Trigonal Cd4SnS2Se3 from first principles

Cd4SnS2Se3 was modelled from Pb4SnS2Se3 (R3m; itself made from Pb4SnS4Te by substitution) by replacing Pb by Cd.

We optimised the atoms and lattice with plane-wave r2SCAN in VASP, keeping the symmetry. For comparison we relaxed it with PBEsol (VASP) and the machine-learned potential PET-OMat-S.

Computing times, on virtual CPUs of a shared Intel Xeon server
Method | k-points | One run
r2SCAN (VASP) | 9×9×9 | 4.4 min on 12 CPUs
PBEsol (VASP) | 9×9×9 | 3.7 min on 4 CPUs
LAK (VASP) | 9×9×9 | 11 min on 6 CPUs
PET-OMat-S | n/a | under 1 s on 1 CPU
One run is the wall time to compute the 10-atom cell from scratch, at fixed geometry with those k-points, plus any analysis of its bands, orbitals and charges, which differs between methods.

The formation energy's elemental references include the S8 molecule. The density of states is a broadened average over interpolated bands, and can be 20% or more from the value at the Fermi level itself.

data_Cd4SnS2Se3
_symmetry_space_group_name_H-M 'R-3m'
_symmetry_Int_Tables_number 166
_cell_length_a 4.005
_cell_length_b 4.005
_cell_length_c 49.118
_cell_angle_alpha 90
_cell_angle_beta 90
_cell_angle_gamma 120
loop_
_atom_site_label
_atom_site_fract_x
_atom_site_fract_y
_atom_site_fract_z
S1 0 0 0.3985
Se1 0 0 0
Se2 0 0 0.2038
Sn1 0 0 0.5
Cd1 0 0 0.0954
Cd2 0 0 0.3

At 0 K, PET-OMat-S finds a vibration that is very soft or unstable.

Property | r2SCAN | PBEsol | PET-OMat-S
Formation energy (eV/atom) | −0.613 | −0.487 | −0.470
Volume per atom (Å³) | 22.74 | 22.03 | 23.35
Bulk modulus (GPa) | n/a | n/a | 60
Density of states at E_F (states/eV per atom) | 0.10 | 0.13 | n/a

It has no band gap in r2SCAN, and the states at the Fermi level are mainly Se p and Cd s.